Relaxed structures: In2GaPAs2

In In2GaPAs2, one As atom in 8 (site 4 of 4) was replaced by S, Ge or Sn. All runs used one cell of 24 atoms, in which the atoms and the lattice relaxed.

In2GaPAs2 (Pm), relaxed in r2SCAN+rVV10:
{"group": "Pm", "cell": {"a": 7.19, "b": 4.15, "c": 10.199, "beta": 90.01}, "sites": [["As", "1a", 0.4989, 0, 0.0129], ["As", "1a", 0.8367, 0, 0.6725], ["As", "1b", 0.3301, 0.5, 0.6649], ["As", "1b", 0.6679, 0.5, 0.3212], ["Ga", "1a", 0.4929, 0, 0.2517], ["Ga", "1b", 0.0068, 0.5, 0.2466], ["In", "1a", 0.165, 0, 0.5679], ["In", "1a", 0.8402, 0, 0.9292], ["In", "1b", 0.3266, 0.5, 0.9213], ["In", "1b", 0.668, 0.5, 0.5788], ["P", "1a", 0.1654, 0, 0.3173], ["P", "1b", 0.0015, 0.5, 0.0156]]}

In2GaPAs2 (Pm), relaxed in HSE03:
{"group": "Pm", "cell": {"a": 7.229, "b": 4.173, "c": 10.26, "beta": 90.01}, "sites": [["As", "1a", 0.3301, 0, 0.665], ["As", "1a", 0.6678, 0, 0.3219], ["As", "1b", 0.4989, 0.5, 0.0123], ["As", "1b", 0.8367, 0.5, 0.6721], ["Ga", "1a", 0.0069, 0, 0.2464], ["Ga", "1b", 0.4928, 0.5, 0.2515], ["In", "1a", 0.3265, 0, 0.9214], ["In", "1a", 0.6679, 0, 0.5793], ["In", "1b", 0.1653, 0.5, 0.5683], ["In", "1b", 0.8403, 0.5, 0.929], ["P", "1a", 0.0014, 0, 0.0149], ["P", "1b", 0.1655, 0.5, 0.3181]]}

In2GaPAs2 (Pm), relaxed in HSE06:
{"group": "Pm", "cell": {"a": 7.219, "b": 4.167, "c": 10.249, "beta": 90.0}, "sites": [["As", "1a", 0.3301, 0, 0.665], ["As", "1a", 0.6678, 0, 0.3219], ["As", "1b", 0.4989, 0.5, 0.0123], ["As", "1b", 0.8367, 0.5, 0.6721], ["Ga", "1a", 0.0068, 0, 0.2464], ["Ga", "1b", 0.4929, 0.5, 0.2515], ["In", "1a", 0.3265, 0, 0.9214], ["In", "1a", 0.6679, 0, 0.5792], ["In", "1b", 0.1652, 0.5, 0.5683], ["In", "1b", 0.8403, 0.5, 0.9289], ["P", "1a", 0.0014, 0, 0.0148], ["P", "1b", 0.1655, 0.5, 0.3181]]}

S substituting for As (site 4 of 4) in In2GaPAs2 (Pm), 1 in 8, relaxed in r2SCAN:
24
Lattice="0 8.3406 0 -7.2262 -4.1703 -0.0032 0.0046 4.1703 10.2527" pbc="T T T"
In -1.15 2.084 0.704
In -1.15 6.257 0.704
In -4.864 0 0.782
In -4.878 4.17 0.789
As -1.189 2.098 3.348
As -1.189 6.243 3.348
S -4.834 0 3.448
As -4.819 4.17 3.422
In -6.047 2.108 4.443
In -2.394 4.17 4.364
In -6.047 6.233 4.443
In -2.372 8.341 4.355
P -6.019 2.076 6.996
As -2.402 4.17 6.987
P -6.019 6.264 6.996
As -2.411 8.341 6.979
Ga -7.169 0 7.701
Ga -3.669 2.09 7.664
Ga -7.162 4.17 7.693
Ga -3.669 6.251 7.664
P -7.213 0 10.075
As -3.617 2.081 10.126
P -7.207 4.17 10.083
As -3.617 6.259 10.126

S substituting for As (site 4 of 4) in In2GaPAs2 (Pm), 1 in 8, relaxed in PBEsol:
24
Lattice="0 8.3047 0 -7.2043 -4.1524 -0.0064 0.009 4.1524 10.2113" pbc="T T T"
In -1.145 2.076 0.697
In -1.145 6.229 0.697
In -4.85 0 0.788
In -4.867 4.152 0.787
As -1.184 2.089 3.33
As -1.184 6.215 3.33
S -4.818 0 3.437
As -4.799 4.152 3.408
In -2.383 4.152 4.348
In -2.366 8.305 4.338
In -6.029 2.097 4.422
In -6.029 6.207 4.422
P -5.999 2.066 6.965
As -2.388 4.152 6.961
P -5.999 6.239 6.965
As -2.399 8.305 6.956
Ga -3.659 2.083 7.627
Ga -3.659 6.222 7.627
Ga -7.143 0 7.663
Ga -7.134 4.152 7.651
P -7.186 0 10.031
P -7.177 4.152 10.036
As -3.602 2.072 10.086
As -3.602 6.233 10.086

S substituting for As (site 4 of 4) in In2GaPAs2 (Pm), 1 in 8, relaxed in r2SCAN+rVV10:
24
Lattice="0 8.304 0 -7.1983 -4.152 -0.0048 0.0068 4.152 10.2142" pbc="T T T"
In -1.147 2.075 0.699
In -1.147 6.229 0.699
In -4.846 0 0.786
In -4.86 4.152 0.786
As -1.183 2.088 3.332
As -1.183 6.216 3.332
S -4.814 0 3.437
As -4.799 4.152 3.408
In -2.383 4.152 4.349
In -2.361 8.304 4.341
In -6.024 2.099 4.426
In -6.024 6.205 4.426
P -5.994 2.067 6.97
As -2.389 4.152 6.962
P -5.994 6.237 6.97
As -2.398 8.304 6.956
Ga -3.654 2.082 7.633
Ga -3.654 6.222 7.633
Ga -7.14 0 7.667
Ga -7.131 4.152 7.659
P -7.183 0 10.033
P -7.175 4.152 10.041
As -3.602 2.073 10.087
As -3.602 6.231 10.087

S substituting for As (site 4 of 4) in In2GaPAs2 (Pm), 1 in 8, relaxed in HSE06:
24
Lattice="0 8.3457 0 -7.2315 -4.1728 -0.0032 0.0045 4.1728 10.2729" pbc="T T T"
In -1.148 2.085 0.713
In -1.148 6.261 0.713
In -4.866 0 0.788
In -4.88 4.173 0.792
As -1.189 2.098 3.357
As -4.823 4.173 3.427
As -1.189 6.248 3.357
S -4.844 0 3.451
In -6.05 2.108 4.447
In -2.397 4.173 4.365
In -6.05 6.237 4.447
In -2.382 8.346 4.358
P -6.025 2.076 7.001
As -2.401 4.173 6.988
P -6.025 6.27 7.001
As -2.415 8.346 6.988
Ga -7.177 0 7.718
Ga -3.672 2.094 7.679
Ga -7.17 4.173 7.712
Ga -3.672 6.252 7.679
P -7.217 0 10.103
P -7.21 4.173 10.115
As -3.617 2.083 10.153
As -3.617 6.263 10.153

Ge substituting for As (site 4 of 4) in In2GaPAs2 (Pm), 1 in 8, relaxed in r2SCAN:
24
Lattice="0 8.3039 0 -7.1753 -4.1519 -0.0027 0.0037 4.1519 10.3262" pbc="T T T"
In -1.15 2.079 0.732
In -1.15 6.225 0.732
In -4.84 0 0.83
In -4.823 4.152 0.803
Ge -4.816 0 3.406
As -1.157 2.067 3.375
As -4.822 4.152 3.445
As -1.157 6.237 3.375
In -2.38 4.152 4.344
In -2.409 8.304 4.372
In -5.962 2.047 4.499
In -5.962 6.257 4.499
As -2.382 4.152 6.99
As -2.373 8.304 6.998
P -5.992 2.085 7.059
P -5.992 6.219 7.059
Ga -3.631 2.071 7.728
Ga -3.631 6.232 7.728
Ga -7.127 0 7.788
Ga -7.131 4.152 7.798
P -7.163 0 10.159
As -3.595 2.084 10.167
P -7.166 4.152 10.15
As -3.595 6.22 10.167

Ge substituting for As (site 4 of 4) in In2GaPAs2 (Pm), 1 in 8, relaxed in PBEsol:
24
Lattice="0 8.2776 0 -7.1452 -4.1388 -0.0043 0.0061 4.1388 10.3013" pbc="T T T"
In -1.142 2.071 0.731
In -1.142 6.206 0.731
In -4.822 0 0.819
In -4.804 4.139 0.804
Ge -4.801 0 3.39
As -1.147 2.059 3.365
As -4.804 4.139 3.437
As -1.147 6.218 3.365
In -2.367 4.139 4.334
In -2.398 8.278 4.363
In -5.933 2.042 4.5
In -5.933 6.236 4.5
P -5.968 2.078 7.045
As -2.369 4.139 6.972
P -5.968 6.2 7.045
As -2.361 8.278 6.979
Ga -3.615 2.065 7.7
Ga -3.615 6.213 7.7
Ga -7.095 0 7.764
Ga -7.098 4.139 7.772
P -7.131 0 10.133
As -3.577 2.076 10.141
P -7.136 4.139 10.123
As -3.577 6.201 10.141

Ge substituting for As (site 4 of 4) in In2GaPAs2 (Pm), 1 in 8, relaxed in r2SCAN+rVV10:
24
Lattice="0 8.2603 0 -7.1507 -4.1301 -0.0011 0.0014 4.1301 10.2936" pbc="T T T"
In -1.147 2.068 0.732
In -1.147 6.193 0.732
In -4.825 0 0.828
In -4.807 4.13 0.804
Ge -4.797 0 3.394
As -1.152 2.055 3.363
As -4.807 4.13 3.435
As -1.152 6.206 3.363
In -2.372 4.13 4.331
In -2.404 8.26 4.36
In -5.945 2.033 4.491
In -5.945 6.227 4.491
P -5.973 2.074 7.04
As -2.374 4.13 6.968
P -5.973 6.187 7.04
As -2.364 8.26 6.976
Ga -3.62 2.06 7.701
Ga -3.62 6.2 7.701
Ga -7.104 0 7.764
Ga -7.109 4.13 7.773
P -7.141 0 10.127
As -3.584 2.073 10.134
P -7.144 4.13 10.118
As -3.584 6.187 10.134

Ge substituting for As (site 4 of 4) in In2GaPAs2 (Pm), 1 in 8, relaxed in HSE06:
24
Lattice="0 8.2929 0 -7.1842 -4.1464 -0.0007 0.0009 4.1464 10.3486" pbc="T T T"
In -1.152 2.077 0.736
In -1.152 6.216 0.736
In -4.848 0 0.817
In -4.831 4.146 0.806
Ge -4.821 0 3.401
As -1.158 2.065 3.384
As -1.158 6.228 3.384
As -4.826 4.146 3.453
In -2.384 4.146 4.357
In -2.414 8.293 4.38
In -5.976 2.045 4.517
In -5.976 6.248 4.517
As -2.385 4.146 7.003
As -2.376 8.293 7.007
P -6 2.081 7.074
P -6 6.212 7.074
Ga -3.637 2.067 7.745
Ga -3.637 6.226 7.745
Ga -7.138 0 7.81
Ga -7.144 4.146 7.817
P -7.174 0 10.191
As -3.599 2.078 10.194
P -7.179 4.146 10.18
As -3.599 6.214 10.194

Sn substituting for As (site 4 of 4) in In2GaPAs2 (Pm), 1 in 8, spin-polarized, relaxed in r2SCAN:
24
Lattice="0 8.3367 0 -7.2218 -4.1684 -0.0003 0.0004 4.1684 10.4222" pbc="T T T"
In -4.863 0 0.659
In -1.158 2.081 0.745
In -1.158 6.256 0.745
In -4.864 4.168 0.813
Sn -4.843 0 3.383
As -1.161 2.095 3.407
As -1.161 6.242 3.407
As -4.845 4.168 3.483
In -2.401 4.168 4.405
In -2.318 8.337 4.44
In -6.052 2.132 4.613
In -6.052 6.205 4.613
As -2.403 4.168 7.062
As -2.379 8.337 7.056
P -6.042 2.104 7.167
P -6.042 6.232 7.167
Ga -3.649 2.069 7.786
Ga -3.649 6.268 7.786
Ga -7.185 0 7.875
Ga -7.204 4.168 7.9
As -3.604 2.06 10.232
As -3.604 6.277 10.232
P -0.024 8.337 10.246
P -7.216 0 10.263

Sn substituting for As (site 4 of 4) in In2GaPAs2 (Pm), 1 in 8, spin-polarized, relaxed in PBEsol:
24
Lattice="0 8.2984 0 -7.1956 -4.1492 0.0007 -0.0011 4.1492 10.3853" pbc="T T T"
In -4.85 0 0.648
In -1.151 2.07 0.746
In -1.151 6.228 0.746
In -4.851 4.149 0.818
Sn -4.829 0 3.362
As -1.152 2.086 3.395
As -1.152 6.212 3.395
As -4.832 4.149 3.476
In -2.393 4.149 4.389
In -2.315 8.298 4.418
In -6.028 2.116 4.607
In -6.028 6.182 4.607
As -2.394 4.149 7.037
As -2.371 8.298 7.024
P -6.022 2.094 7.148
P -6.022 6.205 7.148
Ga -7.159 0 7.846
Ga -3.638 2.058 7.753
Ga -3.638 6.241 7.753
Ga -7.179 4.149 7.869
P -7.191 0 10.229
As -3.591 2.048 10.198
As -3.591 6.251 10.198
P -0.03 8.298 10.209

Sn substituting for As (site 4 of 4) in In2GaPAs2 (Pm), 1 in 8, spin-polarized, relaxed in r2SCAN+rVV10:
24
Lattice="0 8.3009 0 -7.1891 -4.1505 -0.0007 0.0009 4.1505 10.388" pbc="T T T"
In -4.841 0 0.651
In -1.153 2.071 0.746
In -1.153 6.23 0.746
In -4.843 4.15 0.816
Sn -4.823 0 3.365
As -1.153 2.087 3.394
As -1.153 6.214 3.394
As -4.825 4.15 3.473
In -2.389 4.15 4.392
In -2.308 8.301 4.423
In -6.022 2.12 4.602
In -6.022 6.181 4.602
As -2.391 4.15 7.039
As -2.368 8.301 7.03
P -6.015 2.095 7.147
P -6.015 6.206 7.147
Ga -7.152 0 7.848
Ga -3.632 2.059 7.757
Ga -3.632 6.242 7.757
Ga -7.172 4.15 7.873
P -7.183 0 10.228
As -3.586 2.048 10.197
As -3.586 6.252 10.197
P -0.027 8.301 10.211
